Computed properties of V2WMoSi4 (Pmm2)

This crystal was built from V2TiMoSi4 (Pmm2; itself made from TiSi by substitution) by replacing Ti by W.

PBEsol: plane-wave DFT (our DFT code), gave the structure
HSE06: hybrid DFT (our DFT code), relaxed for itself

Computing times, on virtual CPUs of a shared AMD EPYC server
Method | k-points | One run
PBEsol (our DFT code) | 12×5×8 | 43 s on 1 CPU
TPSS (VASP) | 12×5×8 | not given
HISS (our DFT code) | 10×4×7 | 97 s on 4 CPUs
HSE06 (our DFT code) | 10×4×7 | 74 s on 4 CPUs
One run is the wall time to compute the 8-atom cell from scratch, at fixed geometry with those k-points, plus any analysis of its bands, orbitals and charges, which differs between methods.

PBEsol: This metal's shear constants change too much with the k-mesh or smearing to give. The resistivity is only the part that phonons cause in a perfect, ordered crystal, by the Boltzmann equation with harmonic phonons and no thermal expansion. In tests, half of 74 compounds measured 1.1 to 2 times r2SCAN's value, or 1.2 to 2.1 times PBEsol's, in part from their defects. A quarter measured more, carbides often several times as much, and a few about a third less than was computed. Spin-orbit coupling is left out, and can matter with W: in tests with Ta, W, Re, Ir and Pt, leaving it out put the resistivity 4 to 36% low. The mean over directions is the inverse of the mean conductivity, and is near a polycrystal's value. HSE06 tends to make a metal's bands too wide and its moments too large, so a GGA is often nearer to measurement.

The crystal is orthorhombic (Pmm2). Its primitive cell in extended XYZ format, in Å:
8
Lattice="2.9925 0 0 0 7.5374 0 0 0 4.87" pbc="T T T"
Si 0 5.668 3.068
Si 0 1.87 3.068
Si 1.496 1.879 0.621
Si 1.496 5.658 0.621
W 1.496 3.769 2.305
V 0 3.769 4.733
V 1.496 0 2.297
Mo 0 0 4.744

At 0 K, PBEsol finds no imaginary vibration in a supercell of 240 atoms, though the machine-learned potential MACE-MPA-0 finds it unstable, with imaginary vibration at the zone centre (down to 161i cm⁻¹).

Property | Method and value
Formation energy (eV/atom) | PBEsol gives −0.300, HSE06 gives −0.250
Volume per atom (Å³) | PBEsol gives 13.73, HSE06 gives 13.85
Resistivity from phonons at 300 K (mean over directions), in μΩ cm | PBEsol gives 23.8
Bulk modulus (GPa) | PBEsol gives 197

It has no band gap in PBEsol, and the states at the Fermi level are mainly V d. It has none in HISS or HSE06 either.